Crystal record: W3Ti4MoSi8 (Pm)

The starting structure is that of TiSi (Pnma), with 3/8 of the Ti replaced by W and 1/8 of the Ti replaced by Mo in one ordered arrangement.

The geometry is from r2SCAN (our DFT code, 500 eV cutoff) under symmetry constraints. Values from PBEsol (our DFT code) and the machine-learned potential SevenNet-l3i5 follow a separate relaxation.

Computing times, on virtual CPUs of a shared Intel Xeon (Granite Rapids) server
Method | k-points | One run
r2SCAN (our DFT code) | 5×8×3 | 2.6 min on 2 CPUs
r2SCAN (VASP) | 5×8×3 | not given
PBEsol (our DFT code) | 5×8×3 | 4.8 min on 1 CPU
LAK (VASP) | 5×8×3 | not given
SevenNet-l3i5 | n/a | 1.1 s on 1 CPU
One run is the wall time to compute the 16-atom cell from scratch, at fixed geometry with those k-points, plus any analysis of its bands, orbitals and charges, which differs between methods.

A machine-learned potential finds that this structure, once disturbed, distorts and gains at least 6 meV per atom. The density of states is a broadened average over interpolated bands, and can be 20% or more from the value at the Fermi level itself.

The crystal is monoclinic (Pm). Its primitive cell in fractional coordinates:
a, b, c = 6.045, 3.923, 9.677 Å; α, β, γ = 90°, 90.09°, 90°
Si 0.5446 0 0.4253
Si 0.4499 0.5 0.0719
Si 0.9579 0.5 0.1725
Si 0.0442 0 0.3184
Si 0.5519 0 0.9297
Si 0.4571 0.5 0.5734
Si 0.9552 0.5 0.6813
Si 0.0391 0 0.8273
Ti 0.3235 0.5 0.3161
Ti 0.826 0.5 0.4298
Ti 0.6749 0 0.685
Ti 0.1752 0 0.5714
Mo 0.677 0 0.1782
W 0.1787 0 0.0683
W 0.3242 0.5 0.8209
W 0.8207 0.5 0.9304

At 0 K, SevenNet-l3i5 finds it unstable, with imaginary vibration in a supercell of 64 atoms (down to 63i cm⁻¹).

Formation energy (eV/atom): r2SCAN gives −0.390, PBEsol gives −0.469, SevenNet-l3i5 gives −0.462
Volume per atom (Å³): r2SCAN gives 14.34, PBEsol gives 14.19, SevenNet-l3i5 gives 14.51
Bulk modulus (GPa): SevenNet-l3i5 gives 191
Density of states within 0.4 eV of E_F (states/eV per atom): r2SCAN gives 0.58, PBEsol gives 0.62

It has no band gap in r2SCAN, and the states at the Fermi level are mainly Ti d and W d.